Computed properties of TiCo6Si5Ge (P-6m2)

TiCo6Si5Ge was built from TiCo6Ge6 (P6/mmm) by replacing 83.3% of the Ge by Si in an ordered pattern.

Method
Quantum ESPRESSO relaxed the cell in PBEsol, with GBRV 1.5 ultrasoft PBEsol pseudopotentials, cutoffs of 40 Ry for the orbitals and 320 Ry for the density, and Gaussian smearing of 0.1 eV. A copy was also relaxed with the machine-learned potential PET-OMat-S.

Computing times, on virtual CPUs of a shared server
Method | k-points | One run
PBEsol (Quantum ESPRESSO) | 8×8×5 | 2.1 min on 8 CPUs
PET-OMat-S | n/a | under 1 s on 1 CPU
One run is the wall time to compute the 13-atom cell from scratch, at fixed geometry with those k-points, plus any analysis of its bands, orbitals and charges, which differs between methods.

The density of states is a broadened average over interpolated bands, and can be 20% or more from the value at the Fermi level itself. The properties listed below are for a state with no moment on Co.

Structure
data_TiCo6Si5Ge
_symmetry_space_group_name_H-M 'P-6m2'
_symmetry_Int_Tables_number 187
_cell_length_a 4.828
_cell_length_b 4.828
_cell_length_c 7.448
_cell_angle_alpha 90
_cell_angle_beta 90
_cell_angle_gamma 120
loop_
_atom_site_label
_atom_site_fract_x
_atom_site_fract_y
_atom_site_fract_z
Ti1 0 0 0
Co1 0.5009 0.0017 0.2459
Si1 0.6667 0.3333 0
Si2 0.3333 0.6667 0
Si3 0.6667 0.3333 0.5
Ge1 0.3333 0.6667 0.5
Si4 0 0 0.336

Properties
Property | Method and value
Formation energy (eV/atom) | PBEsol gives −0.582, PET-OMat-S gives −0.512
Volume per atom (Å³) | PBEsol gives 11.57, PET-OMat-S gives 11.95
Bulk modulus (GPa) | PET-OMat-S gives 199
Density of states within 0.4 eV of E_F (states/eV per atom) | PBEsol gives 0.65

It has no band gap in PBEsol, and the states at the Fermi level are mainly Co d and Ti d.

Stability
At 0 K, PET-OMat-S finds it unstable, with imaginary vibration at the zone centre (down to 100i cm⁻¹). Its PBEsol energy of mixing from TiCo6Ge6 and TiCo6Si6 in the P6/mmm structure is +11 meV/atom.